Relaxed structures: Ta4Al2CN

In Ta4Al2CN, one N atom in 4 was replaced by O, P or S. All runs used one cell of 32 atoms, in which the atoms and the lattice relaxed.

Ta4Al2CN (P-3m1), relaxed in HSE06:
{"group": "P-3m1", "cell": {"a": 3.015, "c": 14.158}, "sites": [["Al", "2d", "1/3", "2/3", 0.7514], ["C", "1a", 0, 0, 0], ["N", "1b", 0, 0, 0.5], ["Ta", "2d", "1/3", "2/3", 0.0895], ["Ta", "2d", "1/3", "2/3", 0.405]]}

Ta4Al2CN (P-3m1), relaxed in HSE12+SOC:
{"group": "P-3m1", "cell": {"a": 3.008, "c": 14.157}, "sites": [["Al", "2d", "1/3", "2/3", 0.7514], ["C", "1a", 0, 0, 0], ["N", "1b", 0, 0, 0.5], ["Ta", "2d", "1/3", "2/3", 0.0897], ["Ta", "2d", "1/3", "2/3", 0.4048]]}

O substituting for N in Ta4Al2CN (P-3m1), 1 in 4, relaxed in r2SCAN:
{"group": "P-3m1", "cell": {"a": 6.021, "c": 14.277}, "sites": [["Al", "2d", "1/3", "2/3", 0.7533], ["Al", "6i", 0.1674, 0.3348, 0.2478], ["C", "1a", 0, 0, 0], ["C", "3e", 0, 0.5, 0], ["N", "3f", 0, 0.5, 0.5], ["O", "1b", 0, 0, 0.5], ["Ta", "2d", "1/3", "2/3", 0.0895], ["Ta", "2d", "1/3", "2/3", 0.4057], ["Ta", "6i", 0.1666, 0.3333, 0.9103], ["Ta", "6i", 0.1698, 0.3396, 0.5979]]}

O substituting for N in Ta4Al2CN (P-3m1), 1 in 4, relaxed in PBEsol:
{"group": "P-3m1", "cell": {"a": 6.019, "c": 14.15}, "sites": [["Al", "2d", "1/3", "2/3", 0.7527], ["Al", "6i", 0.1674, 0.3348, 0.2483], ["C", "1a", 0, 0, 0], ["C", "3e", 0, 0.5, 0], ["N", "3f", 0, 0.5, 0.5], ["O", "1b", 0, 0, 0.5], ["Ta", "2d", "1/3", "2/3", 0.0893], ["Ta", "2d", "1/3", "2/3", 0.4073], ["Ta", "6i", 0.1666, 0.3332, 0.9105], ["Ta", "6i", 0.1699, 0.3397, 0.5965]]}

O substituting for N in Ta4Al2CN (P-3m1), 1 in 4, relaxed in HSE06:
{"group": "P-3m1", "cell": {"a": 6.025, "c": 14.206}, "sites": [["Al", "2d", "1/3", "2/3", 0.753], ["Al", "6i", 0.1673, 0.3347, 0.248], ["C", "1a", 0, 0, 0], ["C", "3e", 0, 0.5, 0], ["N", "3f", 0, 0.5, 0.5], ["O", "1b", 0, 0, 0.5], ["Ta", "2d", "1/3", "2/3", 0.0891], ["Ta", "2d", "1/3", "2/3", 0.4066], ["Ta", "6i", 0.1666, 0.3333, 0.9107], ["Ta", "6i", 0.1698, 0.3395, 0.5972]]}

O substituting for N in Ta4Al2CN (P-3m1), 1 in 4, relaxed in HSE12+SOC:
{"group": "P-3m1", "cell": {"a": 6.005, "c": 14.234}, "sites": [["Al", "2d", "1/3", "2/3", 0.7532], ["Al", "6i", 0.1673, 0.3345, 0.2478], ["C", "1a", 0, 0, 0], ["C", "3e", 0, 0.5, 0], ["N", "3f", 0, 0.5, 0.5], ["O", "1b", 0, 0, 0.5], ["Ta", "2d", "1/3", "2/3", 0.0893], ["Ta", "2d", "1/3", "2/3", 0.4058], ["Ta", "6i", 0.1667, 0.3333, 0.9106], ["Ta", "6i", 0.1696, 0.3393, 0.5978]]}

P substituting for N in Ta4Al2CN (P-3m1), 1 in 4, relaxed in r2SCAN:
{"group": "P-3m1", "cell": {"a": 6.112, "c": 14.248}, "sites": [["Al", "2d", "1/3", "2/3", 0.7571], ["Al", "6i", 0.1685, 0.3369, 0.2465], ["C", "1a", 0, 0, 0], ["C", "3e", 0, 0.5, 0], ["N", "3f", 0, 0.5, 0.5], ["P", "1b", 0, 0, 0.5], ["Ta", "2d", "1/3", "2/3", 0.0883], ["Ta", "2d", "1/3", "2/3", 0.4051], ["Ta", "6i", 0.1664, 0.3328, 0.9114], ["Ta", "6i", 0.1751, 0.3502, 0.6012]]}

P substituting for N in Ta4Al2CN (P-3m1), 1 in 4, relaxed in PBEsol:
{"group": "P-3m1", "cell": {"a": 6.104, "c": 14.139}, "sites": [["Al", "2d", "1/3", "2/3", 0.757], ["Al", "6i", 0.1687, 0.3373, 0.2469], ["C", "1a", 0, 0, 0], ["C", "3e", 0, 0.5, 0], ["N", "3f", 0, 0.5, 0.5], ["P", "1b", 0, 0, 0.5], ["Ta", "2d", "1/3", "2/3", 0.0881], ["Ta", "2d", "1/3", "2/3", 0.407], ["Ta", "6i", 0.1664, 0.3328, 0.9116], ["Ta", "6i", 0.1756, 0.3512, 0.6005]]}

P substituting for N in Ta4Al2CN (P-3m1), 1 in 4, relaxed in HSE06:
{"group": "P-3m1", "cell": {"a": 6.11, "c": 14.198}, "sites": [["Al", "2d", "1/3", "2/3", 0.7571], ["Al", "6i", 0.1685, 0.3369, 0.2466], ["C", "1a", 0, 0, 0], ["C", "3e", 0, 0.5, 0], ["N", "3f", 0, 0.5, 0.5], ["P", "1b", 0, 0, 0.5], ["Ta", "2d", "1/3", "2/3", 0.0879], ["Ta", "2d", "1/3", "2/3", 0.406], ["Ta", "6i", 0.1664, 0.3328, 0.9118], ["Ta", "6i", 0.1753, 0.3505, 0.6008]]}

P substituting for N in Ta4Al2CN (P-3m1), 1 in 4, relaxed in HSE12+SOC:
{"group": "P-3m1", "cell": {"a": 6.097, "c": 14.195}, "sites": [["Al", "2d", "1/3", "2/3", 0.7569], ["Al", "6i", 0.1684, 0.3368, 0.2467], ["C", "1a", 0, 0, 0], ["C", "3e", 0, 0.5, 0], ["N", "3f", 0, 0.5, 0.5], ["P", "1b", 0, 0, 0.5], ["Ta", "2d", "1/3", "2/3", 0.0881], ["Ta", "2d", "1/3", "2/3", 0.4057], ["Ta", "6i", 0.1664, 0.3329, 0.9117], ["Ta", "6i", 0.1751, 0.3503, 0.6009]]}

S substituting for N in Ta4Al2CN (P-3m1), 1 in 4, relaxed in r2SCAN:
{"group": "P-3m1", "cell": {"a": 6.097, "c": 14.289}, "sites": [["Al", "2d", "1/3", "2/3", 0.7578], ["Al", "6i", 0.169, 0.338, 0.2461], ["C", "1a", 0, 0, 0], ["C", "3e", 0, 0.5, 0], ["N", "3f", 0, 0.5, 0.5], ["S", "1b", 0, 0, 0.5], ["Ta", "2d", "1/3", "2/3", 0.0883], ["Ta", "2d", "1/3", "2/3", 0.4066], ["Ta", "6i", 0.1664, 0.3327, 0.9115], ["Ta", "6i", 0.1759, 0.3517, 0.6021]]}

S substituting for N in Ta4Al2CN (P-3m1), 1 in 4, relaxed in PBEsol:
{"group": "P-3m1", "cell": {"a": 6.093, "c": 14.159}, "sites": [["Al", "2d", "1/3", "2/3", 0.7573], ["Al", "6i", 0.169, 0.338, 0.2467], ["C", "1a", 0, 0, 0], ["C", "3e", 0, 0.5, 0], ["N", "3f", 0, 0.5, 0.5], ["S", "1b", 0, 0, 0.5], ["Ta", "2d", "1/3", "2/3", 0.0881], ["Ta", "2d", "1/3", "2/3", 0.4083], ["Ta", "6i", 0.1664, 0.3328, 0.9116], ["Ta", "6i", 0.1761, 0.3523, 0.6008]]}

S substituting for N in Ta4Al2CN (P-3m1), 1 in 4, relaxed in HSE06:
{"group": "P-3m1", "cell": {"a": 6.098, "c": 14.226}, "sites": [["Al", "2d", "1/3", "2/3", 0.7576], ["Al", "6i", 0.169, 0.338, 0.2463], ["C", "1a", 0, 0, 0], ["C", "3e", 0, 0.5, 0], ["N", "3f", 0, 0.5, 0.5], ["S", "1b", 0, 0, 0.5], ["Ta", "2d", "1/3", "2/3", 0.088], ["Ta", "2d", "1/3", "2/3", 0.4079], ["Ta", "6i", 0.1664, 0.3328, 0.9119], ["Ta", "6i", 0.1758, 0.3517, 0.6015]]}

S substituting for N in Ta4Al2CN (P-3m1), 1 in 4, relaxed in HSE12+SOC:
{"group": "P-3m1", "cell": {"a": 6.082, "c": 14.234}, "sites": [["Al", "2d", "1/3", "2/3", 0.7576], ["Al", "6i", 0.1689, 0.3378, 0.2463], ["C", "1a", 0, 0, 0], ["C", "3e", 0, 0.5, 0], ["N", "3f", 0, 0.5, 0.5], ["S", "1b", 0, 0, 0.5], ["Ta", "2d", "1/3", "2/3", 0.0881], ["Ta", "2d", "1/3", "2/3", 0.4074], ["Ta", "6i", 0.1664, 0.3328, 0.9119], ["Ta", "6i", 0.1756, 0.3512, 0.6019]]}
